Relaxed structures: MgSc2TaN4

In MgSc2TaN4, one Ta atom in 4 was replaced by Mo or W. All runs used one cell of 32 atoms, in which the atoms and the lattice relaxed.

MgSc2TaN4 (P2/m), relaxed in vdW-DF2 (VASP):
{"group": "P2/m", "cell": {"a": 5.502, "b": 3.189, "c": 5.512, "beta": 109.0}, "sites": [["Mg", "1a", 0, 0, 0], ["N", "2m", 0.2419, 0, 0.743], ["N", "2n", 0.2418, 0.5, 0.2597], ["Sc", "1e", 0.5, 0.5, 0], ["Sc", "1g", 0.5, 0, 0.5], ["Ta", "1f", 0, 0.5, 0.5]]}

MgSc2TaN4 (P2/m), relaxed in HSE06 (our DFT code):
{"group": "P2/m", "cell": {"a": 5.384, "b": 3.117, "c": 5.396, "beta": 109.01}, "sites": [["Mg", "1a", 0, 0, 0], ["N", "2m", 0.2427, 0, 0.7424], ["N", "2n", 0.2424, 0.5, 0.2615], ["Sc", "1e", 0.5, 0.5, 0], ["Sc", "1g", 0.5, 0, 0.5], ["Ta", "1f", 0, 0.5, 0.5]]}

Mo substituting for Ta in MgSc2TaN4 (P2/m), 1 in 4, relaxed in r2SCAN (our DFT code):
{"group": "C2/m", "cell": {"a": 10.77, "b": 12.458, "c": 6.274, "beta": 125.31}, "sites": [["Mg", "8j", 0.2497, 0.1246, 0.9992], ["Mo", "2d", 0, 0.5, 0.5], ["N", "4i", 0.2406, 0, 0.7381], ["N", "4i", 0.2446, 0.5, 0.7452], ["N", "8j", 0.0003, 0.1244, 0.2619], ["N", "8j", 0.0009, 0.3722, 0.7487], ["N", "8j", 0.2399, 0.2517, 0.7383], ["Sc", "2a", 0, 0, 0], ["Sc", "2b", 0, 0.5, 0], ["Sc", "4g", 0, 0.2501, 0], ["Sc", "8j", 0.2486, 0.376, 0.5014], ["Ta", "2c", 0, 0, 0.5], ["Ta", "4h", 0, 0.2562, 0.5]]}

Mo substituting for Ta in MgSc2TaN4 (P2/m), 1 in 4, relaxed in PBEsol (our DFT code):
{"group": "C2/m", "cell": {"a": 10.709, "b": 12.388, "c": 6.238, "beta": 125.24}, "sites": [["Mg", "8j", 0.2499, 0.1247, 0.9993], ["Mo", "2d", 0, 0.5, 0.5], ["N", "4i", 0.2412, 0, 0.7384], ["N", "4i", 0.243, 0.5, 0.7435], ["N", "8j", 0.0005, 0.3733, 0.7474], ["N", "8j", 0.0005, 0.1247, 0.2607], ["N", "8j", 0.2407, 0.2514, 0.7388], ["Sc", "2a", 0, 0, 0], ["Sc", "2b", 0, 0.5, 0], ["Sc", "4g", 0, 0.2504, 0], ["Sc", "8j", 0.2486, 0.3758, 0.501], ["Ta", "2c", 0, 0, 0.5], ["Ta", "4h", 0, 0.2548, 0.5]]}

Mo substituting for Ta in MgSc2TaN4 (P2/m), 1 in 4, relaxed in vdW-DF2 (VASP):
{"group": "C2/m", "cell": {"a": 10.983, "b": 12.716, "c": 6.402, "beta": 125.35}, "sites": [["Mg", "8j", 0.2495, 0.1245, 0.9989], ["Mo", "2d", 0, 0.5, 0.5], ["N", "4i", 0.241, 0, 0.739], ["N", "4i", 0.2461, 0.5, 0.7473], ["N", "8j", 0.0001, 0.1241, 0.2611], ["N", "8j", 0.0013, 0.3716, 0.7505], ["N", "8j", 0.2401, 0.2518, 0.739], ["Sc", "2a", 0, 0, 0], ["Sc", "2b", 0, 0.5, 0], ["Sc", "4g", 0, 0.25, 0], ["Sc", "8j", 0.2488, 0.3762, 0.5019], ["Ta", "2c", 0, 0, 0.5], ["Ta", "4h", 0, 0.2569, 0.5]]}

Mo substituting for Ta in MgSc2TaN4 (P2/m), 1 in 4, relaxed in HSE06 (our DFT code):
{"group": "C2/m", "cell": {"a": 10.748, "b": 12.405, "c": 6.267, "beta": 125.28}, "sites": [["Mg", "8j", 0.2492, 0.1243, 0.999], ["Mo", "2d", 0, 0.5, 0.5], ["N", "4i", 0.2401, 0, 0.7367], ["N", "4i", 0.2474, 0.5, 0.7471], ["N", "8j", 0.0007, 0.124, 0.2635], ["N", "8j", 0.001, 0.3717, 0.751], ["N", "8j", 0.2393, 0.252, 0.7372], ["Sc", "2a", 0, 0, 0], ["Sc", "2b", 0, 0.5, 0], ["Sc", "4g", 0, 0.2508, 0], ["Sc", "8j", 0.2487, 0.3764, 0.5027], ["Ta", "2c", 0, 0, 0.5], ["Ta", "4h", 0, 0.2592, 0.5]]}

W substituting for Ta in MgSc2TaN4 (P2/m), 1 in 4, relaxed in r2SCAN (our DFT code):
{"group": "C2/m", "cell": {"a": 10.764, "b": 12.456, "c": 6.271, "beta": 125.35}, "sites": [["Mg", "8j", 0.2496, 0.1251, 0.9985], ["N", "4i", 0.2387, 0.5, 0.7395], ["N", "4i", 0.2409, 0, 0.739], ["N", "8j", 0, 0.1246, 0.7405], ["N", "8j", 0.0008, 0.3743, 0.746], ["N", "8j", 0.2405, 0.2513, 0.7392], ["Sc", "2a", 0, 0, 0], ["Sc", "2b", 0, 0.5, 0], ["Sc", "4g", 0, 0.2499, 0], ["Sc", "8j", 0.2493, 0.3753, 0.5001], ["Ta", "2c", 0, 0, 0.5], ["Ta", "4h", 0, 0.2546, 0.5], ["W", "2d", 0, 0.5, 0.5]]}

W substituting for Ta in MgSc2TaN4 (P2/m), 1 in 4, relaxed in PBEsol (our DFT code):
{"group": "C2/m", "cell": {"a": 10.706, "b": 12.389, "c": 6.234, "beta": 125.26}, "sites": [["Mg", "8j", 0.2497, 0.1251, 0.9986], ["N", "4i", 0.2388, 0.5, 0.7394], ["N", "4i", 0.2415, 0, 0.7393], ["N", "8j", 0.0002, 0.1249, 0.2588], ["N", "8j", 0.0005, 0.3752, 0.7446], ["N", "8j", 0.2412, 0.251, 0.7395], ["Sc", "2a", 0, 0, 0], ["Sc", "2b", 0, 0.5, 0], ["Sc", "4g", 0, 0.2504, 0], ["Sc", "8j", 0.2492, 0.3753, 0.5002], ["Ta", "2c", 0, 0, 0.5], ["Ta", "4h", 0, 0.2531, 0.5], ["W", "2d", 0, 0.5, 0.5]]}

W substituting for Ta in MgSc2TaN4 (P2/m), 1 in 4, relaxed in vdW-DF2 (VASP):
{"group": "C2/m", "cell": {"a": 10.976, "b": 12.717, "c": 6.399, "beta": 125.4}, "sites": [["Mg", "8j", 0.2495, 0.1251, 0.9982], ["N", "4i", 0.2399, 0.5, 0.7413], ["N", "4i", 0.2412, 0, 0.7397], ["N", "8j", 0.0003, 0.1245, 0.7415], ["N", "8j", 0.0012, 0.3739, 0.7478], ["N", "8j", 0.2408, 0.2514, 0.7399], ["Sc", "2a", 0, 0, 0], ["Sc", "2b", 0, 0.5, 0], ["Sc", "4g", 0, 0.2497, 0], ["Sc", "8j", 0.2494, 0.3754, 0.5003], ["Ta", "2c", 0, 0, 0.5], ["Ta", "4h", 0, 0.2549, 0.5], ["W", "2d", 0, 0.5, 0.5]]}

W substituting for Ta in MgSc2TaN4 (P2/m), 1 in 4, relaxed in HSE06 (our DFT code):
{"group": "C2/m", "cell": {"a": 10.734, "b": 12.418, "c": 6.258, "beta": 125.36}, "sites": [["Mg", "8j", 0.2497, 0.1251, 0.9985], ["N", "4i", 0.2381, 0.5, 0.7383], ["N", "4i", 0.2406, 0, 0.7381], ["N", "8j", 0.0002, 0.1247, 0.2595], ["N", "8j", 0.0005, 0.3742, 0.7467], ["N", "8j", 0.2404, 0.2515, 0.7384], ["Sc", "2a", 0, 0, 0], ["Sc", "2b", 0, 0.5, 0], ["Sc", "4g", 0, 0.2496, 0], ["Sc", "8j", 0.2493, 0.3753, 0.5], ["Ta", "2c", 0, 0, 0.5], ["Ta", "4h", 0, 0.2552, 0.5], ["W", "2d", 0, 0.5, 0.5]]}
